Relaxed structures: Sc2GaN3

In Sc2GaN3, every Sc atom was replaced by Al or In. Each began in the structure of Sc2GaN3, and the atoms and the lattice relaxed within its symmetry.

Sc2GaN3 (I4/mmm), relaxed in TPSS (VASP):
{"group": "I4/mmm", "cell": {"a": 3.154, "c": 13.261}, "sites": [["Ga", "2a", 0, 0, 0], ["N", "2b", 0, 0, 0.5], ["N", "4e", 0, 0, 0.164], ["Sc", "4e", 0, 0, 0.3367]]}

Al2GaN3 (I4/mmm), relaxed in PBE (VASP):
{"group": "I4/mmm", "cell": {"a": 2.927, "c": 12.436}, "sites": [["Al", "4e", 0, 0, 0.3322], ["Ga", "2a", 0, 0, 0], ["N", "2b", 0, 0, 0.5], ["N", "4e", 0, 0, 0.1697]]}

Al2GaN3 (I4/mmm), relaxed in TPSS (VASP):
{"group": "I4/mmm", "cell": {"a": 2.918, "c": 12.4}, "sites": [["Al", "4e", 0, 0, 0.3325], ["Ga", "2a", 0, 0, 0], ["N", "2b", 0, 0, 0.5], ["N", "4e", 0, 0, 0.1696]]}

In2GaN3 (I4/mmm), unstable to distortion according to a learned potential, relaxed in PBEsol (Quantum ESPRESSO):
{"group": "I4/mmm", "cell": {"a": 3.208, "c": 13.504}, "sites": [["Ga", "2a", 0, 0, 0], ["In", "4e", 0, 0, 0.3373], ["N", "2b", 0, 0, 0.5], ["N", "4e", 0, 0, 0.1587]]}

In2GaN3 (I4/mmm), unstable to distortion according to a learned potential, relaxed in PBE (VASP):
{"group": "I4/mmm", "cell": {"a": 3.255, "c": 13.695}, "sites": [["Ga", "2a", 0, 0, 0], ["In", "4e", 0, 0, 0.3377], ["N", "2b", 0, 0, 0.5], ["N", "4e", 0, 0, 0.1585]]}

In2GaN3 (I4/mmm), unstable to distortion according to a learned potential, relaxed in TPSS (VASP):
{"group": "I4/mmm", "cell": {"a": 3.243, "c": 13.61}, "sites": [["Ga", "2a", 0, 0, 0], ["In", "4e", 0, 0, 0.337], ["N", "2b", 0, 0, 0.5], ["N", "4e", 0, 0, 0.1585]]}

In2GaN3 (I4/mmm), held on the lattice of Sc2GaN3, relaxed in PBEsol (Quantum ESPRESSO):
{"group": "I4/mmm", "cell": {"a": 3.122, "c": 13.133}, "sites": [["Ga", "2a", 0, 0, 0], ["In", "4e", 0, 0, 0.3362], ["N", "2b", 0, 0, 0.5], ["N", "4e", 0, 0, 0.1593]]}

In2GaN3 (I4/mmm), held on the lattice of Sc2GaN3, relaxed in PBE (VASP):
{"group": "I4/mmm", "cell": {"a": 3.16, "c": 13.288}, "sites": [["Ga", "2a", 0, 0, 0], ["In", "4e", 0, 0, 0.3363], ["N", "2b", 0, 0, 0.5], ["N", "4e", 0, 0, 0.1592]]}

In2GaN3 (I4/mmm), held on the lattice of Sc2GaN3, relaxed in TPSS (VASP):
{"group": "I4/mmm", "cell": {"a": 3.154, "c": 13.262}, "sites": [["Ga", "2a", 0, 0, 0], ["In", "4e", 0, 0, 0.336], ["N", "2b", 0, 0, 0.5], ["N", "4e", 0, 0, 0.1589]]}
